Crystal record: ZrFe4P2 (P42/mnm)

The starting structure is Materials Project mp-1105063.

VASP relaxed the atoms and the lattice in PBE, with PBE PAW potentials (P, Fe_pv, Zr_sv), a 520 eV cutoff, Gaussian smearing of 0.1 eV and 4×4×7 k-points along the computed cell's own vectors. The spins are collinear and spin–orbit coupling is left out, so no moment has an orbital part. An atom's moment is the part within a sphere round it, so the atoms' moments needn't add up to the cell's. In a test, such moments on V to Ni lay typically 0.2 to 0.4 μB from measured ordered moments. In a test, a search of spin orders like the one below ended with antiparallel spins for three in four known antiferromagnets, and with parallel ones for seven in eight ferromagnets.

Computing times, on virtual CPUs of a shared server
Method | k-points | Work | Runs | Total CPU time
PBE (VASP) | 4×4×7 | 1 cell of 14 atoms, relaxed | 5 | 5.4 h
A total includes any relaxation, mostly from another method's geometry, and further runs for band edges, spin states, other properties or references, whose cells and meshes can differ.

The PBE formation energy is against the pure elements, each relaxed by the same method, and has no fitted corrections. In a test on known compounds, such values lay typically 0.05 eV per atom from measured enthalpies, and over 0.18 in one case of ten. It doesn't show whether the crystal is stable against other compounds.

The crystal is tetragonal (P42/mnm). Its 14-atom cell in POSCAR format:
ZrFe4P2
1.0
6.8691 0 0
0 6.8691 0
0 0 3.6324
P Fe Zr
4 8 2
Direct
0.7172 0.7172 0.5
0.2828 0.2828 0.5
0.2172 0.7828 0
0.7828 0.2172 0
0.5857 0.1588 0.5
0.4143 0.8412 0.5
0.0857 0.3412 0
0.9143 0.6588 0
0.1588 0.5857 0.5
0.8412 0.4143 0.5
0.3412 0.0857 0
0.6588 0.9143 0
0.5 0.5 0
0 0 0.5

Spin moments in μB, in the same order of atoms:
PBE: −0.04 −0.04 −0.04 −0.04 1.35 1.35 1.35 1.35 1.35 1.35 1.35 1.35 −0.07 −0.07

Property | Method and value
Net spin moment of the 14-atom cell | PBE gives 10.31 μB
Formation energy | PBE gives −0.721 eV/atom
Volume | PBE gives 12.24 Å³ per atom

In PBE the state given has parallel spins, and no gap or one of under 0.1 eV. Its spins started with sizes of 3 μB on Fe. The crystal was first relaxed from a start with parallel spins, and two other patterns of signs were then tried at that geometry. The first state is the one given. The nearest other had antiparallel spins that cancel, and lay 38 meV per atom of Fe above it. An order that wasn't tried may lie lower. The relaxation kept the symmetry of the atoms and their starting spins. Any distortions of under 0.02 Å were then averaged out.